Relaxed structures: MnIrCoGe

In MnIrCoGe at 12 GPa, every Ge atom was replaced by Si or Pb. Each began in the structure of MnIrCoGe, and the atoms and the lattice relaxed at 12 GPa within its symmetry.

MnIrCoGe (F-43m), at 12 GPa, spin-polarized, relaxed in LAK (VASP):
{"group": "F-43m", "cell": {"a": 5.889}, "sites": [["Co", "4c", 0.25, 0.25, 0.25], ["Ge", "4b", 0, 0, 0.5], ["Ir", "4d", 0.25, 0.25, 0.75], ["Mn", "4a", 0, 0, 0]]}

MnIrCoGe (F-43m), at 12 GPa, spin-polarized, relaxed in HISS (our DFT code):
{"group": "F-43m", "cell": {"a": 5.853}, "sites": [["Co", "4c", 0.25, 0.25, 0.25], ["Ge", "4b", 0, 0, 0.5], ["Ir", "4d", 0.25, 0.25, 0.75], ["Mn", "4a", 0, 0, 0]]}

MnIrCoSi (F-43m), at 12 GPa, spin-polarized, relaxed in r2SCAN (our DFT code):
{"group": "F-43m", "cell": {"a": 5.739}, "sites": [["Co", "4c", 0.25, 0.25, 0.25], ["Ir", "4d", 0.25, 0.25, 0.75], ["Mn", "4a", 0, 0, 0], ["Si", "4b", 0, 0, 0.5]]}

MnIrCoSi (F-43m), at 12 GPa, spin-polarized, relaxed in PBEsol (our DFT code):
{"group": "F-43m", "cell": {"a": 5.709}, "sites": [["Co", "4c", 0.25, 0.25, 0.25], ["Ir", "4d", 0.25, 0.25, 0.75], ["Mn", "4a", 0, 0, 0], ["Si", "4b", 0, 0, 0.5]]}

MnIrCoSi (F-43m), at 12 GPa, spin-polarized, relaxed in HISS (our DFT code):
{"group": "F-43m", "cell": {"a": 5.754}, "sites": [["Co", "4c", 0.25, 0.25, 0.25], ["Ir", "4d", 0.25, 0.25, 0.75], ["Mn", "4a", 0, 0, 0], ["Si", "4b", 0, 0, 0.5]]}

MnIrCoSi (F-43m), at 12 GPa, spin-polarized, relaxed in HSE06 (our DFT code):
{"group": "F-43m", "cell": {"a": 5.758}, "sites": [["Co", "4c", 0.25, 0.25, 0.25], ["Ir", "4d", 0.25, 0.25, 0.75], ["Mn", "4a", 0, 0, 0], ["Si", "4b", 0, 0, 0.5]]}

MnIrCoPb (F-43m), at 12 GPa, spin-polarized, relaxed in r2SCAN (our DFT code):
{"group": "F-43m", "cell": {"a": 6.151}, "sites": [["Co", "4c", 0.25, 0.25, 0.25], ["Ir", "4d", 0.25, 0.25, 0.75], ["Mn", "4a", 0, 0, 0], ["Pb", "4b", 0, 0, 0.5]]}

MnIrCoPb (F-43m), at 12 GPa, spin-polarized, relaxed in PBEsol (our DFT code):
{"group": "F-43m", "cell": {"a": 6.096}, "sites": [["Co", "4c", 0.25, 0.25, 0.25], ["Ir", "4d", 0.25, 0.25, 0.75], ["Mn", "4a", 0, 0, 0], ["Pb", "4b", 0, 0, 0.5]]}

MnIrCoPb (F-43m), at 12 GPa, spin-polarized, relaxed in LDA (VASP):
{"group": "F-43m", "cell": {"a": 6.057}, "sites": [["Co", "4c", 0.25, 0.25, 0.25], ["Ir", "4d", 0.25, 0.25, 0.75], ["Mn", "4a", 0, 0, 0], ["Pb", "4b", 0, 0, 0.5]]}

MnIrCoPb (F-43m), at 12 GPa, spin-polarized, relaxed in LAK (VASP):
{"group": "F-43m", "cell": {"a": 6.229}, "sites": [["Co", "4c", 0.25, 0.25, 0.25], ["Ir", "4d", 0.25, 0.25, 0.75], ["Mn", "4a", 0, 0, 0], ["Pb", "4b", 0, 0, 0.5]]}

MnIrCoPb (F-43m), at 12 GPa, spin-polarized, relaxed in HISS (our DFT code):
{"group": "F-43m", "cell": {"a": 6.198}, "sites": [["Co", "4c", 0.25, 0.25, 0.25], ["Ir", "4d", 0.25, 0.25, 0.75], ["Mn", "4a", 0, 0, 0], ["Pb", "4b", 0, 0, 0.5]]}

MnIrCoPb (F-43m), at 12 GPa, spin-polarized, relaxed in HSE06 (our DFT code):
{"group": "F-43m", "cell": {"a": 6.193}, "sites": [["Co", "4c", 0.25, 0.25, 0.25], ["Ir", "4d", 0.25, 0.25, 0.75], ["Mn", "4a", 0, 0, 0], ["Pb", "4b", 0, 0, 0.5]]}
